Relaxed structures: Zn2Ga3Al6

One point defect at a time was put into Zn2Ga3Al6: Al vacancy (next to 9 Al and 3 Zn); Ga-on-Zn antisite. The perfect cell has 44 atoms. Its lattice was held, and the atoms relaxed.

Zn2Ga3Al6 (R-3m), relaxed in r2SCAN:
{"group": "R-3m", "cell": {"a": 2.839, "c": 75.644}, "sites": [["Al", "6c", 0, 0, 0.0924], ["Al", "6c", 0, 0, 0.1818], ["Al", "6c", 0, 0, 0.3642], ["Ga", "3a", 0, 0, 0], ["Ga", "6c", 0, 0, 0.2717], ["Zn", "6c", 0, 0, 0.4553]]}

Zn2Ga3Al6 (R-3m), relaxed in PBEsol:
{"group": "R-3m", "cell": {"a": 2.847, "c": 75.739}, "sites": [["Al", "6c", 0, 0, 0.0927], ["Al", "6c", 0, 0, 0.1818], ["Al", "6c", 0, 0, 0.3644], ["Ga", "3a", 0, 0, 0], ["Ga", "6c", 0, 0, 0.2714], ["Zn", "6c", 0, 0, 0.4555]]}

Zn2Ga3Al6 (R-3m), relaxed in r2SCAN+SOC:
{"group": "R-3m", "cell": {"a": 2.839, "c": 75.62}, "sites": [["Al", "6c", 0, 0, 0.0924], ["Al", "6c", 0, 0, 0.1818], ["Al", "6c", 0, 0, 0.3642], ["Ga", "3a", 0, 0, 0], ["Ga", "6c", 0, 0, 0.2717], ["Zn", "6c", 0, 0, 0.4553]]}

A neutral Al vacancy (next to 9 Al and 3 Zn) in Zn2Ga3Al6 (R-3m), 44-atom cell, relaxed in r2SCAN (doubtful: the cell, or its vacuum, may be too small for this result):
{"group": "R3m", "cell": {"a": 5.678, "c": 75.644}, "sites": [["Al", "3a", 0, 0, 0.0935], ["Al", "3a", 0, 0, 0.1816], ["Al", "3a", 0, 0, 0.3647], ["Al", "3a", 0, 0, 0.6359], ["Al", "3a", 0, 0, 0.9073], ["Al", "9b", 0.0029, 0.5014, 0.8178], ["Al", "9b", 0.1667, 0.3334, 0.4262], ["Al", "9b", 0.1667, 0.3334, 0.6978], ["Al", "9b", 0.1669, 0.3337, 0.969], ["Al", "9b", 0.1673, 0.3345, 0.2404], ["Al", "9b", 0.1709, 0.3419, 0.5143], ["Ga", "3a", 0, 0, 0], ["Ga", "3a", 0, 0, 0.2713], ["Ga", "3a", 0, 0, 0.7287], ["Ga", "9b", 0.0004, 0.5002, 0.2715], ["Ga", "9b", 0.0009, 0.5004, 0.0002], ["Ga", "9b", 0.0011, 0.5005, 0.7288], ["Zn", "3a", 0, 0, 0.4556], ["Zn", "3a", 0, 0, 0.5434], ["Zn", "9b", 0.0114, 0.5057, 0.4562], ["Zn", "9b", 0.1667, 0.3335, 0.8778]]}

A neutral Al vacancy (next to 9 Al and 3 Zn) in Zn2Ga3Al6 (R-3m), 44-atom cell, relaxed in PBEsol (doubtful: the cell, or its vacuum, may be too small for this result):
{"group": "R3m", "cell": {"a": 5.694, "c": 75.739}, "sites": [["Al", "3a", 0, 0, 0.0941], ["Al", "3a", 0, 0, 0.1817], ["Al", "3a", 0, 0, 0.365], ["Al", "3a", 0, 0, 0.6358], ["Al", "3a", 0, 0, 0.907], ["Al", "9b", 0.0026, 0.5013, 0.8178], ["Al", "9b", 0.1668, 0.3337, 0.6979], ["Al", "9b", 0.1669, 0.3337, 0.4266], ["Al", "9b", 0.1669, 0.3338, 0.9688], ["Al", "9b", 0.1674, 0.3348, 0.24], ["Al", "9b", 0.1713, 0.3425, 0.5141], ["Ga", "3a", 0, 0, 0.2709], ["Ga", "3a", 0, 0, 0.7289], ["Ga", "3a", 0, 0, 0], ["Ga", "9b", 0.0006, 0.5003, 0.2712], ["Ga", "9b", 0.001, 0.5005, 0.0002], ["Ga", "9b", 0.0013, 0.5007, 0.7291], ["Zn", "3a", 0, 0, 0.4557], ["Zn", "3a", 0, 0, 0.543], ["Zn", "9b", 0.0008, 0.5004, 0.5442], ["Zn", "9b", 0.0143, 0.5071, 0.4566]]}

A neutral Al vacancy (next to 9 Al and 3 Zn) in Zn2Ga3Al6 (R-3m), 44-atom cell, relaxed in r2SCAN+SOC (doubtful: the cell, or its vacuum, may be too small for this result):
{"group": "R3m", "cell": {"a": 5.678, "c": 75.62}, "sites": [["Al", "3a", 0, 0, 0.0927], ["Al", "3a", 0, 0, 0.3641], ["Al", "3a", 0, 0, 0.6353], ["Al", "3a", 0, 0, 0.8184], ["Al", "3a", 0, 0, 0.9065], ["Al", "9b", 0.0001, 0.5001, 0.9071], ["Al", "9b", 0.0001, 0.5001, 0.6355], ["Al", "9b", 0.0004, 0.5002, 0.3644], ["Al", "9b", 0.0012, 0.5006, 0.0929], ["Al", "9b", 0.0085, 0.5043, 0.8191], ["Al", "9b", 0.1681, 0.3361, 0.5155], ["Ga", "3a", 0, 0, 0.2713], ["Ga", "3a", 0, 0, 0.7287], ["Ga", "3a", 0, 0, 0], ["Ga", "9b", 0.1669, 0.3337, 0.0618], ["Ga", "9b", 0.1671, 0.3341, 0.3332], ["Ga", "9b", 0.1672, 0.3344, 0.6045], ["Zn", "3a", 0, 0, 0.4566], ["Zn", "3a", 0, 0, 0.5444], ["Zn", "9b", 0.0001, 0.5, 0.4555], ["Zn", "9b", 0.1724, 0.3448, 0.8771]]}

A neutral Ga-on-Zn antisite in Zn2Ga3Al6 (R-3m), 44-atom cell, relaxed in r2SCAN (doubtful: the cell, or its vacuum, may be too small for this result):
{"group": "R3m", "cell": {"a": 5.678, "c": 75.644}, "sites": [["Al", "3a", 0, 0, 0.1359], ["Al", "3a", 0, 0, 0.3178], ["Al", "3a", 0, 0, 0.4076], ["Al", "3a", 0, 0, 0.5922], ["Al", "3a", 0, 0, 0.6817], ["Al", "3a", 0, 0, 0.8643], ["Al", "9b", 0.0001, 0.5001, 0.136], ["Al", "9b", 0.0002, 0.5001, 0.3179], ["Al", "9b", 0.0014, 0.5007, 0.4081], ["Al", "9b", 0.1667, 0.3334, 0.1976], ["Al", "9b", 0.1668, 0.3335, 0.9256], ["Al", "9b", 0.1674, 0.3348, 0.0147], ["Ga", "3a", 0, 0, 0.0447], ["Ga", "3a", 0, 0, 0.2283], ["Ga", "3a", 0, 0, 0.5002], ["Ga", "3a", 0, 0, 0.772], ["Ga", "9b", 0.1668, 0.3335, 0.5617], ["Ga", "9b", 0.1668, 0.3336, 0.8335], ["Ga", "9b", 0.1671, 0.3342, 0.1053], ["Zn", "3a", 0, 0, 0.9551], ["Zn", "9b", 0.1668, 0.3336, 0.378], ["Zn", "9b", 0.1669, 0.3337, 0.2884]]}

A neutral Ga-on-Zn antisite in Zn2Ga3Al6 (R-3m), 44-atom cell, relaxed in PBEsol (doubtful: the cell, or its vacuum, may be too small for this result):
{"group": "R3m", "cell": {"a": 5.694, "c": 75.739}, "sites": [["Al", "3a", 0, 0, 0.1358], ["Al", "3a", 0, 0, 0.3177], ["Al", "3a", 0, 0, 0.4072], ["Al", "3a", 0, 0, 0.5925], ["Al", "3a", 0, 0, 0.6818], ["Al", "3a", 0, 0, 0.8644], ["Al", "9b", 0.0003, 0.5002, 0.3179], ["Al", "9b", 0.0003, 0.5002, 0.1359], ["Al", "9b", 0.0019, 0.501, 0.4078], ["Al", "9b", 0.1667, 0.3334, 0.1978], ["Al", "9b", 0.1667, 0.3335, 0.9259], ["Al", "9b", 0.1675, 0.335, 0.0147], ["Ga", "3a", 0, 0, 0.0445], ["Ga", "3a", 0, 0, 0.2286], ["Ga", "3a", 0, 0, 0.5002], ["Ga", "3a", 0, 0, 0.7718], ["Ga", "9b", 0.1667, 0.3335, 0.5619], ["Ga", "9b", 0.1668, 0.3336, 0.8335], ["Ga", "9b", 0.1671, 0.3343, 0.105], ["Zn", "3a", 0, 0, 0.9553], ["Zn", "9b", 0.1669, 0.3338, 0.3778], ["Zn", "9b", 0.1669, 0.3339, 0.2886]]}

A neutral Ga-on-Zn antisite in Zn2Ga3Al6 (R-3m), 44-atom cell, relaxed in r2SCAN+SOC (doubtful: the cell, or its vacuum, may be too small for this result):
{"group": "R3m", "cell": {"a": 5.678, "c": 75.62}, "sites": [["Al", "3a", 0, 0, 0.0925], ["Al", "3a", 0, 0, 0.1822], ["Al", "3a", 0, 0, 0.3641], ["Al", "3a", 0, 0, 0.6357], ["Al", "3a", 0, 0, 0.8183], ["Al", "3a", 0, 0, 0.9078], ["Al", "9b", 0.0002, 0.5001, 0.9077], ["Al", "9b", 0.0014, 0.5007, 0.8186], ["Al", "9b", 0.1667, 0.3334, 0.969], ["Al", "9b", 0.1668, 0.3335, 0.5154], ["Al", "9b", 0.1668, 0.3335, 0.6973], ["Al", "9b", 0.1674, 0.3348, 0.4253], ["Ga", "3a", 0, 0, 0.2717], ["Ga", "3a", 0, 0, 0.4553], ["Ga", "3a", 0, 0, 0.728], ["Ga", "3a", 0, 0, 0.9998], ["Ga", "9b", 0.0002, 0.5001, 0.2717], ["Ga", "9b", 0.0002, 0.5001, 0.9999], ["Ga", "9b", 0.0008, 0.5004, 0.7281], ["Zn", "3a", 0, 0, 0.5449], ["Zn", "9b", 0.0002, 0.5001, 0.4553], ["Zn", "9b", 0.0004, 0.5002, 0.5449]]}
